Relaxed structures: TiCoNi2Si2

One point defect at a time was put into TiCoNi2Si2: Si vacancy (next to 1 Co, 4 Ni and 4 Ti); Co vacancy. The perfect cell has 24 atoms. Its lattice was held, and the atoms relaxed.

A neutral Si vacancy (next to 1 Co, 4 Ni and 4 Ti) in TiCoNi2Si2 (Pmc21), 24-atom cell, relaxed in LDA (VASP):
23
Lattice="-3.4673 0 -5.8843 3.4673 0 -5.8843 0 -6.8463 0" pbc="T T T"
Ti 0.108 -2.887 -11.528
Ni 0.407 -5.366 -10.869
Si -0.007 -0.595 -10.223
Co 1.734 -6.199 -8.719
Ti 0.177 -4.092 -8.718
Ni -0.02 -1.307 -8.059
Si -1.734 -2.551 -7.585
Si 1.734 -2.485 -7.435
Si -0.056 -6.173 -7.126
Ni -1.734 -4.656 -6.934
Ni 1.734 -4.733 -6.736
Co 1.734 -0.655 -6.08
Co -1.734 -0.768 -6.006
Ti -0.108 -2.887 -5.644
Ni -0.407 -5.366 -4.984
Si 1.734 -4.477 -4.521
Si 0.007 -0.595 -4.338
Ni 1.734 -2.126 -3.946
Ni -1.734 -2.062 -3.841
Co 1.734 -6.237 -3.05
Ti -0.177 -4.092 -2.833
Ni 0.02 -1.307 -2.174
Si 0.056 -6.173 -1.242

A neutral Co vacancy in TiCoNi2Si2 (Pmc21), 24-atom cell, relaxed in LDA (VASP):
23
Lattice="-3.4673 0 -5.8843 3.4673 0 -5.8843 0 -6.8463 0" pbc="T T T"
Ti -0.043 -2.841 -11.572
Ni 0.059 -5.515 -10.974
Si -0.023 -0.673 -10.198
Ti 0.015 -4.026 -8.597
Ni -0.049 -1.326 -8.096
Si -1.734 -2.51 -7.459
Si 1.734 -2.402 -7.448
Si -0.005 -6.21 -7.211
Ni -1.734 -4.697 -6.793
Ni 1.734 -4.721 -6.805
Co -1.734 -0.711 -5.983
Ti 0.043 -2.841 -5.687
Ni -0.059 -5.515 -5.09
Si 1.734 -4.415 -4.528
Si -1.734 -4.26 -4.511
Si 0.023 -0.673 -4.313
Ni 1.734 -2.178 -3.891
Ni -1.734 -2.09 -3.829
Co -1.734 -6.133 -3.019
Co 1.734 -6.132 -3.016
Ti -0.015 -4.026 -2.713
Ni 0.049 -1.326 -2.211
Si 0.005 -6.21 -1.327
